Relaxed structures from a DFT study of 2H-WS2 (P63/mmc) with Br on 1.56% of the S sites (5.7×10²⁰ cm⁻³); bulk layered crystal, periodic array of neutral dopants, at the undoped r2SCAN+rVV10 lattice

They can include metastable forms, forms that only their symmetry keeps from distorting, and reference structures, such as a clean host or a free molecule. Many lattices were held, and may come from another functional.

A doped cell (1 Br, 63 S and 32 W atoms, net moment 0.1 μB), relaxed in r2SCAN+rVV10 on the undoped crystal's lattice:
96
Lattice="0 0 12.4942 6.341 10.9829 0 -6.341 10.9829 0" pbc="T T T"
S -3.168 9.154 1.55
S 3.168 9.154 1.55
S 0 14.642 1.55
S -1.586 17.389 1.548
S 1.586 17.389 1.548
S 0 20.137 1.548
S 0 3.661 1.553
S -1.584 6.406 1.551
S 1.584 6.406 1.551
S 0 9.153 1.552
S -4.755 11.9 1.551
S -1.585 11.898 1.552
S 1.585 11.898 1.552
S 4.755 11.9 1.551
S -3.172 14.643 1.551
S 3.172 14.643 1.551
W 0 1.831 3.119
W -1.585 4.576 3.119
W 1.585 4.576 3.119
W -3.169 7.323 3.115
W 0 7.323 3.119
W 3.169 7.323 3.115
W -4.754 10.068 3.115
W -1.585 10.068 3.119
W 1.585 10.068 3.119
W 4.754 10.068 3.115
W -3.17 12.813 3.119
W 0 12.813 3.119
W 3.17 12.813 3.119
W -1.585 15.557 3.115
W 1.585 15.557 3.115
W 0 18.305 3.113
S 0 3.661 4.687
S -1.585 6.407 4.685
S 1.585 6.407 4.685
S -3.171 9.152 4.684
S 0 9.152 4.687
S 3.171 9.152 4.684
S -4.755 11.898 4.685
S -1.585 11.898 4.687
S 1.585 11.898 4.687
S 4.755 11.898 4.685
S -3.17 14.643 4.685
S 0 14.644 4.684
S 3.17 14.643 4.685
S -1.589 17.388 4.676
S 1.589 17.388 4.676
S 0 20.139 4.676
Br 0 18.305 7.536
S 0 1.836 7.813
S -1.58 4.573 7.813
S 1.58 4.573 7.813
S -3.145 7.319 7.804
S 0 7.323 7.814
S 3.145 7.319 7.804
S -4.745 10.091 7.804
S -1.587 10.066 7.815
S 1.587 10.066 7.815
S 4.745 10.091 7.804
S -3.17 12.813 7.814
S 0 12.816 7.815
S 3.17 12.813 7.814
S -1.6 15.538 7.804
S 1.6 15.538 7.804
W 0 3.661 9.383
W -1.582 6.405 9.381
W 1.582 6.405 9.381
W -3.181 9.146 9.376
W 3.181 9.146 9.376
W 0 9.153 9.381
W -4.756 11.902 9.381
W -1.585 11.898 9.381
W 1.585 11.898 9.381
W 4.756 11.902 9.381
W -3.174 14.642 9.381
W 3.174 14.642 9.381
W 0 14.656 9.376
W -1.627 17.366 9.37
W 1.627 17.366 9.37
W 0 20.183 9.37
S -3.172 7.313 10.948
S 3.172 7.313 10.948
S -4.764 10.071 10.948
S -1.592 10.064 10.944
S 1.592 10.064 10.944
S 4.764 10.071 10.948
S 0 12.821 10.944
S -1.592 15.565 10.948
S 1.592 15.565 10.948
S 0 18.305 10.873
S 0 1.832 10.951
S -1.584 4.576 10.951
S 1.584 4.576 10.951
S 0 7.322 10.95
S -3.17 12.813 10.95
S 3.17 12.813 10.95
